Relaxed structures: GeTe

In GeTe, one Ge atom in 16 was replaced by Mg, Ti or Ag. All runs used one cell of 32 atoms, in which the atoms and the lattice relaxed.

Mg substituting for Ge in GeTe (R3m), 1 in 16, relaxed in r2SCAN (our DFT code):
{"group": "R3m", "cell": {"a": 16.777, "c": 10.98}, "sites": [["Ge", "9b", 0.0829, 0.1657, 0.6696], ["Ge", "9b", 0.1664, 0.0832, 0.3328], ["Ge", "9b", 0.1674, 0.3349, 0.3356], ["Ge", "18c", 0.0828, 0.4147, 0.6659], ["Mg", "3a", 0, 0, 0.0104], ["Te", "3a", 0, 0, 0.5371], ["Te", "9b", 0.0817, 0.1633, 0.1988], ["Te", "9b", 0.1669, 0.3337, 0.8682], ["Te", "9b", 0.1692, 0.0846, 0.8701], ["Te", "18c", 0.0849, 0.4175, 0.2029]]}

Mg substituting for Ge in GeTe (R3m), 1 in 16, relaxed in PBEsol (our DFT code):
{"group": "R3m", "cell": {"a": 16.662, "c": 10.425}, "sites": [["Ge", "9b", 0.0831, 0.1662, 0.6745], ["Ge", "9b", 0.1664, 0.0832, 0.3394], ["Ge", "9b", 0.1678, 0.3355, 0.3454], ["Ge", "18c", 0.0834, 0.4159, 0.6724], ["Mg", "3a", 0, 0, 0.0183], ["Te", "3a", 0, 0, 0.5286], ["Te", "9b", 0.0827, 0.1654, 0.1937], ["Te", "9b", 0.1667, 0.3334, 0.8614], ["Te", "9b", 0.1672, 0.0836, 0.8621], ["Te", "18c", 0.0842, 0.4169, 0.1958]]}

Mg substituting for Ge in GeTe (R3m), 1 in 16, relaxed in LDA (CP2K):
{"group": "R3m", "cell": {"a": 16.586, "c": 10.47}, "sites": [["Ge", "9b", 0.0831, 0.1662, 0.6734], ["Ge", "9b", 0.1662, 0.0831, 0.3381], ["Ge", "9b", 0.1675, 0.335, 0.3426], ["Ge", "18c", 0.0832, 0.4155, 0.6711], ["Mg", "3a", 0, 0, 0.0123], ["Te", "3a", 0, 0, 0.5311], ["Te", "9b", 0.0824, 0.1649, 0.1954], ["Te", "9b", 0.1667, 0.3335, 0.8636], ["Te", "9b", 0.1687, 0.0843, 0.8633], ["Te", "18c", 0.0843, 0.417, 0.1977]]}

Ti substituting for Ge in GeTe (R3m), 1 in 16, spin-polarized, relaxed in r2SCAN (our DFT code):
{"group": "R3m", "cell": {"a": 16.744, "c": 10.961}, "sites": [["Ge", "9b", 0.0827, 0.1653, 0.6695], ["Ge", "9b", 0.1674, 0.0837, 0.3336], ["Ge", "9b", 0.1677, 0.3354, 0.3338], ["Ge", "18c", 0.0832, 0.4151, 0.6652], ["Te", "3a", 0, 0, 0.5364], ["Te", "9b", 0.081, 0.162, 0.1974], ["Te", "9b", 0.1651, 0.0826, 0.8734], ["Te", "9b", 0.1668, 0.3335, 0.8679], ["Te", "18c", 0.0849, 0.4178, 0.2015], ["Ti", "3a", 0, 0, 0.0217]]}

Ti substituting for Ge in GeTe (R3m), 1 in 16, spin-polarized, relaxed in PBEsol (our DFT code):
{"group": "R3m", "cell": {"a": 16.58, "c": 10.411}, "sites": [["Ge", "9b", 0.0833, 0.1665, 0.6749], ["Ge", "9b", 0.1669, 0.3339, 0.3431], ["Ge", "9b", 0.1676, 0.0838, 0.3434], ["Ge", "18c", 0.0842, 0.4164, 0.6729], ["Te", "3a", 0, 0, 0.528], ["Te", "9b", 0.0802, 0.1604, 0.1901], ["Te", "9b", 0.1613, 0.0807, 0.8661], ["Te", "9b", 0.1667, 0.3334, 0.8611], ["Te", "18c", 0.0838, 0.4166, 0.1938], ["Ti", "3a", 0, 0, 0.0207]]}

Ag substituting for Ge in GeTe (R3m), 1 in 16, relaxed in r2SCAN (our DFT code):
{"group": "R3m", "cell": {"a": 16.628, "c": 11.169}, "sites": [["Ag", "3a", 0, 0, 0.9969], ["Ge", "9b", 0.0829, 0.1658, 0.6695], ["Ge", "9b", 0.1659, 0.083, 0.3326], ["Ge", "9b", 0.1667, 0.3334, 0.3376], ["Ge", "18c", 0.0844, 0.4151, 0.6639], ["Te", "3a", 0, 0, 0.5382], ["Te", "9b", 0.0819, 0.1638, 0.2018], ["Te", "9b", 0.1667, 0.3334, 0.8693], ["Te", "9b", 0.1715, 0.0858, 0.8682], ["Te", "18c", 0.0854, 0.4174, 0.205]]}

Ag substituting for Ge in GeTe (R3m), 1 in 16, relaxed in PBEsol (our DFT code):
{"group": "R3m", "cell": {"a": 16.58, "c": 10.409}, "sites": [["Ag", "3a", 0, 0, 0.0111], ["Ge", "9b", 0.0838, 0.1676, 0.6758], ["Ge", "9b", 0.1647, 0.0824, 0.3407], ["Ge", "9b", 0.1671, 0.3343, 0.3456], ["Ge", "18c", 0.0844, 0.4156, 0.673], ["Te", "3a", 0, 0, 0.5294], ["Te", "9b", 0.0821, 0.1643, 0.1932], ["Te", "9b", 0.1669, 0.3337, 0.862], ["Te", "9b", 0.1681, 0.0841, 0.8601], ["Te", "18c", 0.0839, 0.4165, 0.1958]]}

Ag substituting for Ge in GeTe (R3m), 1 in 16, relaxed in LDA (CP2K):
{"group": "R3m", "cell": {"a": 16.496, "c": 10.464}, "sites": [["Ag", "3a", 0, 0, 0.0119], ["Ge", "9b", 0.0836, 0.1673, 0.6738], ["Ge", "9b", 0.1649, 0.0824, 0.3385], ["Ge", "9b", 0.1673, 0.3347, 0.344], ["Ge", "18c", 0.0843, 0.4155, 0.6708], ["Te", "3a", 0, 0, 0.5313], ["Te", "9b", 0.082, 0.164, 0.1946], ["Te", "9b", 0.1669, 0.3338, 0.8637], ["Te", "9b", 0.1681, 0.084, 0.8624], ["Te", "18c", 0.0841, 0.4165, 0.1978]]}
